Relaxed structures: Ti2Pd3

In Ti2Pd3, one Ti atom in 12 was replaced by Ag, Cd or In. All runs used one cell of 30 atoms, in which the atoms and the lattice relaxed.

Ti2Pd3 (C2/m), relaxed in r2SCAN:
{"group": "C2/m", "cell": {"a": 4.689, "b": 14.288, "c": 4.6, "beta": 90.58}, "sites": [["Pd", "4i", 0.2042, 0.5, 0.754], ["Pd", "8j", 0.2182, 0.3053, 0.7499], ["Ti", "8j", 0.2298, 0.1081, 0.7495]]}

Ag substituting for Ti in Ti2Pd3 (C2/m), 1 in 12, relaxed in r2SCAN:
30
Lattice="-0.0017 -4.6874 -4.6902 -7.2213 2.2534 -4.5993 7.2167 2.252 -4.5929" pbc="T T T"
Pd 4.422 -1.257 -10.49
Ti -1.56 -1.287 -10.425
Ti 1.553 -1.334 -10.375
Pd -4.399 -1.248 -10.374
Pd 0.004 1.064 -10.358
Pd -2.774 -1.358 -8.114
Ti -5.627 -1.316 -8.077
Ti 5.584 -1.285 -8.111
Pd 2.828 -1.223 -8.119
Pd -0.026 -1.024 -8.112
Pd -4.383 0.949 -8.076
Ti -1.638 1.04 -8.083
Ti 1.605 1.064 -8.115
Pd 4.439 1.088 -8.088
Pd -0.014 3.316 -8.092
Pd -0.028 1.103 -6.027
Pd -4.413 -1.2 -5.808
Ti -1.539 -1.221 -5.8
Ti 1.549 -1.212 -5.787
Pd 4.417 -1.207 -5.8
Pd 2.825 1.093 -5.816
Ti 5.646 1.107 -5.778
Ti -5.66 1.157 -5.829
Pd -2.791 1.099 -5.703
Pd -0.028 -3.526 -5.58
Pd -0.022 -1.472 -3.481
Pd -4.453 1.088 -3.458
Ti -1.399 1.099 -3.459
Ag 1.357 1.086 -3.455
Pd 4.429 1.088 -3.448

Cd substituting for Ti in Ti2Pd3 (C2/m), 1 in 12, relaxed in r2SCAN:
30
Lattice="-0.0009 -4.6694 -4.6724 -7.2189 2.2918 -4.6291 7.2131 2.2877 -4.6222" pbc="T T T"
Ti -1.57 -1.209 -10.452
Pd 4.416 -1.173 -10.486
Pd -4.393 -1.171 -10.366
Ti 1.554 -1.24 -10.419
Pd -0.001 1.156 -10.383
Ti 1.594 1.113 -8.152
Pd -0.015 3.356 -8.153
Ti -5.637 -1.284 -8.087
Pd -2.769 -1.317 -8.115
Pd 2.827 -1.164 -8.131
Ti 5.594 -1.248 -8.121
Pd -0.024 -0.993 -8.133
Pd -4.381 0.968 -8.107
Ti -1.631 1.09 -8.119
Pd 4.445 1.116 -8.138
Pd -0.025 1.167 -6.042
Pd 2.83 1.158 -5.874
Ti -1.534 -1.175 -5.808
Ti 1.555 -1.173 -5.795
Pd 4.409 -1.155 -5.806
Pd -4.413 -1.143 -5.819
Ti -5.656 1.185 -5.833
Pd -2.793 1.161 -5.753
Ti 5.631 1.155 -5.804
Pd -0.026 -3.491 -5.59
Pd -0.015 -1.449 -3.472
Pd -4.426 1.095 -3.475
Ti -1.488 1.116 -3.477
Cd 1.424 1.104 -3.477
Pd 4.417 1.098 -3.469

In substituting for Ti in Ti2Pd3 (C2/m), 1 in 12, relaxed in r2SCAN:
30
Lattice="-0.0002 -4.6641 -4.6676 -7.2109 2.3045 -4.639 7.2094 2.3033 -4.6372" pbc="T T T"
Ti -1.579 -1.201 -10.46
Pd 4.419 -1.189 -10.497
Pd -4.385 -1.183 -10.372
Ti 1.555 -1.226 -10.437
Pd 0.002 1.138 -10.437
Ti 1.588 1.168 -8.174
Pd 4.447 1.175 -8.151
Pd -2.762 -1.26 -8.119
Ti -5.628 -1.248 -8.091
Ti 5.594 -1.206 -8.134
Pd 2.833 -1.103 -8.144
Pd -0.012 -0.959 -8.149
Pd -4.377 1.018 -8.125
Ti -1.619 1.128 -8.133
Pd -0.018 3.43 -8.135
Pd -0.021 1.161 -6.041
Pd 2.827 1.136 -5.894
Pd -4.406 -1.174 -5.817
Ti -1.542 -1.18 -5.815
Ti 1.546 -1.18 -5.813
Pd 4.407 -1.177 -5.815
Pd -2.79 1.143 -5.77
Ti 5.625 1.147 -5.811
Ti -5.652 1.171 -5.833
Pd -0.021 -3.515 -5.592
Pd -0.01 -1.42 -3.478
Pd -4.415 1.139 -3.481
Ti -1.496 1.143 -3.482
In 1.463 1.141 -3.481
Pd 4.402 1.139 -3.479
